Relaxed structures: Pb5S4Se

In Pb5S4Se, every Pb atom was replaced by Ge, Cd or Sn. Each began in the structure of Pb5S4Se, and the atoms and the lattice relaxed within its symmetry.

Pb5S4Se (I4/mmm), relaxed in rSCAN (VASP):
{"group": "I4/mmm", "cell": {"a": 4.242, "c": 29.969}, "sites": [["Pb", "2a", 0, 0, 0], ["Pb", "4e", 0, 0, 0.2], ["Pb", "4e", 0, 0, 0.3977], ["S", "4e", 0, 0, 0.1009], ["S", "4e", 0, 0, 0.2993], ["Se", "2b", 0, 0, 0.5]]}

Pb5S4Se (I4/mmm), relaxed in PBE (SIESTA):
{"group": "I4/mmm", "cell": {"a": 4.299, "c": 30.368}, "sites": [["Pb", "2a", 0, 0, 0], ["Pb", "4e", 0, 0, 0.1999], ["Pb", "4e", 0, 0, 0.3975], ["S", "4e", 0, 0, 0.1009], ["S", "4e", 0, 0, 0.2993], ["Se", "2b", 0, 0, 0.5]]}

Ge5S4Se (I4/mmm), unstable to distortion according to a learned potential, relaxed in rSCAN (VASP):
{"group": "I4/mmm", "cell": {"a": 3.854, "c": 27.401}, "sites": [["Ge", "2a", 0, 0, 0], ["Ge", "4e", 0, 0, 0.1961], ["Ge", "4e", 0, 0, 0.3956], ["S", "4e", 0, 0, 0.1031], ["S", "4e", 0, 0, 0.303], ["Se", "2b", 0, 0, 0.5]]}

Ge5S4Se (I4/mmm), unstable to distortion according to a learned potential, relaxed in PBE (SIESTA):
{"group": "I4/mmm", "cell": {"a": 3.91, "c": 27.643}, "sites": [["Ge", "2a", 0, 0, 0], ["Ge", "4e", 0, 0, 0.1987], ["Ge", "4e", 0, 0, 0.3961], ["S", "4e", 0, 0, 0.102], ["S", "4e", 0, 0, 0.3002], ["Se", "2b", 0, 0, 0.5]]}

Cd5S4Se (I4/mmm), relaxed in rSCAN (VASP):
{"group": "I4/mmm", "cell": {"a": 3.899, "c": 27.504}, "sites": [["Cd", "2a", 0, 0, 0], ["Cd", "4e", 0, 0, 0.2003], ["Cd", "4e", 0, 0, 0.3967], ["S", "4e", 0, 0, 0.1018], ["S", "4e", 0, 0, 0.2989], ["Se", "2b", 0, 0, 0.5]]}

Cd5S4Se (I4/mmm), relaxed in PBE (SIESTA):
{"group": "I4/mmm", "cell": {"a": 3.939, "c": 27.78}, "sites": [["Cd", "2a", 0, 0, 0], ["Cd", "4e", 0, 0, 0.1999], ["Cd", "4e", 0, 0, 0.3962], ["S", "4e", 0, 0, 0.1017], ["S", "4e", 0, 0, 0.2988], ["Se", "2b", 0, 0, 0.5]]}

Sn5S4Se (I4/mmm), unstable to distortion according to a learned potential, relaxed in rSCAN (VASP):
{"group": "I4/mmm", "cell": {"a": 4.134, "c": 29.223}, "sites": [["S", "4e", 0, 0, 0.1016], ["S", "4e", 0, 0, 0.3], ["Se", "2b", 0, 0, 0.5], ["Sn", "2a", 0, 0, 0], ["Sn", "4e", 0, 0, 0.1996], ["Sn", "4e", 0, 0, 0.3972]]}

Sn5S4Se (I4/mmm), unstable to distortion according to a learned potential, relaxed in PBE (SIESTA):
{"group": "I4/mmm", "cell": {"a": 4.193, "c": 29.621}, "sites": [["S", "4e", 0, 0, 0.1012], ["S", "4e", 0, 0, 0.2995], ["Se", "2b", 0, 0, 0.5], ["Sn", "2a", 0, 0, 0], ["Sn", "4e", 0, 0, 0.1998], ["Sn", "4e", 0, 0, 0.3972]]}

Sn5S4Se (I4/mmm), held on the lattice of Pb5S4Se, relaxed in LDA (VASP):
{"group": "I4/mmm", "cell": {"a": 4.167, "c": 29.445}, "sites": [["S", "4e", 0, 0, 0.1018], ["S", "4e", 0, 0, 0.3003], ["Se", "2b", 0, 0, 0.5], ["Sn", "2a", 0, 0, 0], ["Sn", "4e", 0, 0, 0.1991], ["Sn", "4e", 0, 0, 0.3968]]}

Sn5S4Se (I4/mmm), held on the lattice of Pb5S4Se, relaxed in rSCAN (VASP):
{"group": "I4/mmm", "cell": {"a": 4.242, "c": 29.969}, "sites": [["S", "4e", 0, 0, 0.104], ["S", "4e", 0, 0, 0.3059], ["Se", "2b", 0, 0, 0.5], ["Sn", "2a", 0, 0, 0], ["Sn", "4e", 0, 0, 0.1947], ["Sn", "4e", 0, 0, 0.396]]}

Sn5S4Se (I4/mmm), held on the lattice of Pb5S4Se, relaxed in PBE (SIESTA):
{"group": "I4/mmm", "cell": {"a": 4.3, "c": 30.368}, "sites": [["S", "4e", 0, 0, 0.103], ["S", "4e", 0, 0, 0.3018], ["Se", "2b", 0, 0, 0.5], ["Sn", "2a", 0, 0, 0], ["Sn", "4e", 0, 0, 0.1978], ["Sn", "4e", 0, 0, 0.3959]]}
